Relaxed structures: Cu2NCl

In Cu2NCl, every Cl atom was replaced by Br or I. Each began in the structure of Cu2NCl, and the atoms and the lattice relaxed within its symmetry.

Cu2NBr (P-4m2), unstable to distortion according to a learned potential, relaxed in PBEsol (VASP):
{"group": "P-4m2", "cell": {"a": 3.293, "c": 5.831}, "sites": [["Br", "1c", 0.5, 0.5, 0.5], ["Cu", "2g", 0, 0.5, 0.8392], ["N", "1b", 0.5, 0.5, 0]]}

Cu2NBr (C2), held on the lattice of Cu2NCl, relaxed in PBEsol (VASP):
{"group": "C2", "cell": {"a": 4.36, "b": 4.354, "c": 5.974, "beta": 91.04}, "sites": [["Br", "2b", 0, 0.5086, 0.5], ["Cu", "4c", 0.2493, 0.749, 0.1771], ["N", "2a", 0, 0.4934, 0]]}
